Tetragonal Ni4Ag4Ge from first principles

This crystal was derived from Cu8Ge (I4/mmm) by replacing 50% of the Cu by Ag in an ordered pattern, then replacing Cu by Ni.

The DFT code relaxed the cell in r2SCAN, with the DFT code's soft PAW datasets, plane waves to 500 eV, Gaussian smearing of 0.1 eV. A copy was also relaxed with the hybrid HISS and PBEsol.

Computing times, on virtual CPUs of a shared AMD EPYC server
Method | k-points | One run
r2SCAN | 9×9×9 | 88 s on 2 CPUs
PBEsol | 9×9×9 | 1.7 min on 1 CPU
r2SCAN (second run) | 9×9×9 | 78 s on 2 CPUs
HISS | 9×9×9 | 1.7 min on 16 CPUs
One run is the wall time to compute the 9-atom cell from scratch, at fixed geometry with those k-points, plus any analysis of its bands, orbitals and charges, which differs between methods.

A machine-learned potential finds that this structure, once disturbed, distorts and gains at least 16 meV per atom. r2SCAN tends to overstate a metal's moments. HISS tends to make a metal's bands too wide and its moments too large, so a GGA is often nearer to measurement. HISS is a doubly range-separated hybrid on PBE, with exact exchange only at middle range. The density of states is a broadened average over interpolated bands, and can be 20% or more from the value at the Fermi level itself. The spins were started parallel, and another order may lie lower.

Property | Method and value
Formation energy (eV/atom) | r2SCAN gives 0.259, PBEsol gives 0.181
Spin moment per atom (μB) | r2SCAN gives 0.24, HISS gives 0.44, PBEsol gives 0.03
Volume per atom (Å³) | r2SCAN gives 14.16, PBEsol gives 13.68
Bulk modulus (GPa) | PBEsol gives 151
Density of states at E_F (states/eV per atom) | r2SCAN gives 0.71, HISS gives 0.24, PBEsol gives 0.93

It has no band gap in r2SCAN, and the states at the Fermi level are mainly Ni d. It has none in HISS either. The machine-learned potential MACE-MPA-0 disagrees on the bulk modulus, giving 111 GPa.

At 0 K, r2SCAN finds no imaginary vibration at the zone centre, though the machine-learned potential MACE-MPA-0 finds a vibration that is very soft or unstable. In r2SCAN it is unstable against its elements.

The crystal is tetragonal (I4/mmm). Its primitive cell in POSCAR format:
Ni4Ag4Ge
1.0
-4.061 4.061 1.9315
4.061 -4.061 1.9315
4.061 4.061 -1.9315
Ag Ni Ge
4 4 1
Direct
0.3309 0.3309 0.6618
0.6691 0.6691 0.3382
0.3309 0.6691 0
0.6691 0.3309 0
0 0.355 0.355
0 0.645 0.645
0.355 0 0.355
0.645 0 0.645
0 0 0